Crystal record: MnFe3Ni3Co (Amm2)

MnFe3Ni3Co was modelled from MnFe6Co (Amm2; itself made from Fe by substitution) by making a 1 + 1 superlattice of Fe and Ni (001) planes (on the ordered crystal's own axes).

How was it computed?
Structure relaxed by PBEsol in our DFT code. Also run on that structure: r2SCAN+rVV10 (our DFT code) and LDA (VASP).

Computing times, on virtual CPUs of a shared Intel Xeon (Granite Rapids) server
Method | k-points | One run
PBEsol (our DFT code) | 9×8×8 | 2.2 min on 8 CPUs
LDA (VASP) | 9×8×8 | not given
r2SCAN+rVV10 (our DFT code) | 9×8×8 | 3 min on 4 CPUs
One run is the wall time to compute the 8-atom cell from scratch, at fixed geometry with those k-points, plus any analysis of its bands, orbitals and charges, which differs between methods.

A machine-learned potential finds that this structure, once disturbed, distorts and gains at least 29 meV per atom. The density of states is a broadened average over interpolated bands, and can be 20% or more from the value at the Fermi level itself. The formation energy's elemental references include antiferromagnetic fcc Mn. Bulk MnFe3Ni3Co (1 + 1 superlattice) was computed with parallel spins. At its relaxed geometry under PBEsol, one antiparallel start ends about 35 meV per magnetic atom higher, and no other order was tried.

Where are the atoms?
{"space_group": "Amm2 (No. 38)", "abc_angstrom": [4.107, 8.193, 5.312], "angles": [90, 90, 90], "sites": [["Mn", "2a", 0, 0, 0.4954], ["Ni", "4d", 0, 0.2559, 0.2483], ["Fe", "4e", 0.5, 0.2508, 0.0004], ["Ni", "2b", 0.5, 0, 0.2502], ["Fe", "2a", 0, 0, 0.002], ["Co", "2b", 0.5, 0, 0.7551]]}

What does the calculation predict?
Method | Formation energy (eV/atom) | Spin moment per atom (μB) | Volume per atom (Å³) | Density of states within 0.4 eV of E_F (states/eV per atom)
PBEsol | 0.074 | 1.90 | 11.17 | 1.18
r2SCAN+rVV10 | n/a | 2.10 | n/a | 0.89
LDA | n/a | 1.85 | n/a | 1.34

It has no band gap in PBEsol, and the states at the Fermi level are mainly Fe d and Ni d. The machine-learned potential SevenNet-l3i5 has no result, as it relaxes the crystal to another structure.

What is known of its stability?
In PBEsol it is unstable against its elements.